Relaxed structures: Pt3Sn

Hydrostatic pressure was applied to Pt3Sn. The atoms and the lattice relaxed at each pressure.

Pt3Sn (Pm-3m), relaxed in optB88-vdW (CP2K):
{"group": "Pm-3m", "cell": {"a": 4.096}, "sites": [["Pt", "3c", 0, 0.5, 0.5], ["Sn", "1a", 0, 0, 0]]}

Pt3Sn (Pm-3m), at 3 GPa, relaxed in PBEsol (VASP):
{"group": "Pm-3m", "cell": {"a": 3.99}, "sites": [["Pt", "3c", 0, 0.5, 0.5], ["Sn", "1a", 0, 0, 0]]}

Pt3Sn (Pm-3m), at 3 GPa, relaxed in LDA (GPAW):
{"group": "Pm-3m", "cell": {"a": 3.959}, "sites": [["Pt", "3c", 0, 0.5, 0.5], ["Sn", "1a", 0, 0, 0]]}

Pt3Sn (Pm-3m), at 3 GPa, relaxed in SCAN (VASP):
{"group": "Pm-3m", "cell": {"a": 3.966}, "sites": [["Pt", "3c", 0, 0.5, 0.5], ["Sn", "1a", 0, 0, 0]]}

Pt3Sn (Pm-3m), at 3 GPa, relaxed in optB88-vdW (CP2K):
{"group": "Pm-3m", "cell": {"a": 4.075}, "sites": [["Pt", "3c", 0, 0.5, 0.5], ["Sn", "1a", 0, 0, 0]]}

Pt3Sn (Pm-3m), at 6 GPa, relaxed in PBEsol (VASP):
{"group": "Pm-3m", "cell": {"a": 3.974}, "sites": [["Pt", "3c", 0, 0.5, 0.5], ["Sn", "1a", 0, 0, 0]]}

Pt3Sn (Pm-3m), at 6 GPa, relaxed in SCAN (VASP):
{"group": "Pm-3m", "cell": {"a": 3.951}, "sites": [["Pt", "3c", 0, 0.5, 0.5], ["Sn", "1a", 0, 0, 0]]}

Pt3Sn (Pm-3m), at 6 GPa, relaxed in optB88-vdW (CP2K):
{"group": "Pm-3m", "cell": {"a": 4.055}, "sites": [["Pt", "3c", 0, 0.5, 0.5], ["Sn", "1a", 0, 0, 0]]}

Pt3Sn (Pm-3m), at 9 GPa, relaxed in PBEsol (VASP):
{"group": "Pm-3m", "cell": {"a": 3.959}, "sites": [["Pt", "3c", 0, 0.5, 0.5], ["Sn", "1a", 0, 0, 0]]}

Pt3Sn (Pm-3m), at 9 GPa, relaxed in LDA (GPAW):
{"group": "Pm-3m", "cell": {"a": 3.931}, "sites": [["Pt", "3c", 0, 0.5, 0.5], ["Sn", "1a", 0, 0, 0]]}

Pt3Sn (Pm-3m), at 9 GPa, relaxed in SCAN (VASP):
{"group": "Pm-3m", "cell": {"a": 3.937}, "sites": [["Pt", "3c", 0, 0.5, 0.5], ["Sn", "1a", 0, 0, 0]]}

Pt3Sn (Pm-3m), at 9 GPa, relaxed in optB88-vdW (CP2K):
{"group": "Pm-3m", "cell": {"a": 4.037}, "sites": [["Pt", "3c", 0, 0.5, 0.5], ["Sn", "1a", 0, 0, 0]]}

Pt3Sn (Pm-3m), at 12 GPa, relaxed in PBEsol (VASP):
{"group": "Pm-3m", "cell": {"a": 3.946}, "sites": [["Pt", "3c", 0, 0.5, 0.5], ["Sn", "1a", 0, 0, 0]]}

Pt3Sn (Pm-3m), at 12 GPa, relaxed in LDA (GPAW):
{"group": "Pm-3m", "cell": {"a": 3.917}, "sites": [["Pt", "3c", 0, 0.5, 0.5], ["Sn", "1a", 0, 0, 0]]}

Pt3Sn (Pm-3m), at 12 GPa, relaxed in SCAN (VASP):
{"group": "Pm-3m", "cell": {"a": 3.924}, "sites": [["Pt", "3c", 0, 0.5, 0.5], ["Sn", "1a", 0, 0, 0]]}

Pt3Sn (Pm-3m), at 12 GPa, relaxed in optB88-vdW (CP2K):
{"group": "Pm-3m", "cell": {"a": 4.02}, "sites": [["Pt", "3c", 0, 0.5, 0.5], ["Sn", "1a", 0, 0, 0]]}
